Computed properties of Au2Ge2S5 (P-3m1)

Au2Ge2S5 was derived from Au2Ge2Te5 (P-3m1; itself made from Ge2Sb2Te5 by substitution) by replacing Te by S.

Method
We optimised the atoms and lattice with plane-wave PBE in VASP, keeping the symmetry. For comparison we relaxed it with the machine-learned potential PET-OMat-S.

Computing times, on virtual CPUs of a shared server
Method | k-points | One run
PBE (VASP) | 10×10×3 | not given
r2SCAN (GPAW) | 10×10×3 | 7.1 min on 8 CPUs
PET-OMat-S | n/a | under 1 s on 1 CPU
One run is the wall time to compute the 9-atom cell from scratch, at fixed geometry with those k-points, plus any analysis of its bands, orbitals and charges, which differs between methods.

A machine-learned potential finds that this structure, once disturbed, distorts and gains at least 118 meV per atom. The density of states is a broadened average over interpolated bands, and can be 20% or more from the value at the Fermi level itself. The formation energy's elemental references include the S8 molecule.

Structure
The crystal is trigonal, P-3m1 (No. 164), with a = 3.778 Å, c = 13.661 Å. Its sites are Ge 2d (2/3, 1/3, 0.1164); S 1a (0, 0, 0), 2d (1/3, 2/3, 0.2251), 2d (2/3, 1/3, 0.4350); Au 2c (0, 0, 0.3414).

Properties
Property | Method and value
Formation energy (eV/atom) | PBE gives 0.062, PET-OMat-S gives 0.047
Volume per atom (Å³) | PBE gives 18.76, PET-OMat-S gives 18.66
Density of states at E_F (states/eV per atom) | PBE gives 0.53

It has no band gap in PBE.

Stability
At 0 K, PET-OMat-S finds it unstable, with imaginary vibration at the zone centre (down to 114i cm⁻¹). In PBE it is unstable against its elements.